Relaxed structures: CoNi3Si4

In CoNi3Si4, every Si atom was replaced by Al, Ge or Sn. Each began in the structure of CoNi3Si4, and the atoms and the lattice relaxed within its symmetry.

CoNi3Al4 (R3), relaxed in PBEsol:
{"group": "R3", "cell": {"a": 6.466, "c": 7.911}, "sites": [["Al", "3a", 0, 0, 0.6527], ["Al", "9b", 0.0439, 0.2711, 0.1171], ["Co", "3a", 0, 0, 0.3546], ["Ni", "9b", 0.1006, 0.6943, 0.5472]]}

CoNi3Ge4 (R3), relaxed in PBEsol:
{"group": "R3", "cell": {"a": 6.552, "c": 8.014}, "sites": [["Co", "3a", 0, 0, 0.359], ["Ge", "3a", 0, 0, 0.6558], ["Ge", "9b", 0.0459, 0.2725, 0.1149], ["Ni", "9b", 0.0975, 0.6895, 0.5469]]}

CoNi3Ge4 (R3), held on the lattice of CoNi3Si4, relaxed in PBEsol:
{"group": "R3", "cell": {"a": 6.291, "c": 7.648}, "sites": [["Co", "3a", 0, 0, 0.3534], ["Ge", "3a", 0, 0, 0.6543], ["Ge", "9b", 0.0428, 0.2711, 0.1156], ["Ni", "9b", 0.1, 0.6962, 0.5485]]}
